Relaxed structures: Hf4Fe3Co

In Hf4Fe3Co, every Fe atom was replaced by Ni or Ru. Each began in the structure of Hf4Fe3Co, and the atoms and the lattice relaxed within its symmetry.

Hf4Fe3Co (Pmmm), spin-polarized, relaxed in LDA (Quantum ESPRESSO) (doubtful):
{"group": "Pmmm", "cell": {"a": 3.068, "b": 4.335, "c": 8.663}, "sites": [["Co", "1h", 0.5, 0.5, 0.5], ["Fe", "1f", 0.5, 0.5, 0], ["Fe", "2s", 0.5, 0, 0.2506], ["Hf", "1a", 0, 0, 0], ["Hf", "1c", 0, 0, 0.5], ["Hf", "2r", 0, 0.5, 0.2491]]}

Hf4Ru3Co (Pmmm), spin-polarized, relaxed in LDA (Quantum ESPRESSO) (doubtful):
{"group": "Pmmm", "cell": {"a": 3.168, "b": 4.461, "c": 8.902}, "sites": [["Co", "1h", 0.5, 0.5, 0.5], ["Hf", "1a", 0, 0, 0], ["Hf", "1c", 0, 0, 0.5], ["Hf", "2r", 0, 0.5, 0.2556], ["Ru", "1f", 0.5, 0.5, 0], ["Ru", "2s", 0.5, 0, 0.2523]]}

Hf4Ru3Co (Pmmm), held on the lattice of Hf4Fe3Co, relaxed in PBEsol (VASP):
{"group": "Pmmm", "cell": {"a": 3.094, "b": 4.382, "c": 8.758}, "sites": [["Co", "1h", 0.5, 0.5, 0.5], ["Hf", "1a", 0, 0, 0], ["Hf", "1c", 0, 0, 0.5], ["Hf", "2r", 0, 0.5, 0.2562], ["Ru", "1f", 0.5, 0.5, 0], ["Ru", "2s", 0.5, 0, 0.2521]]}
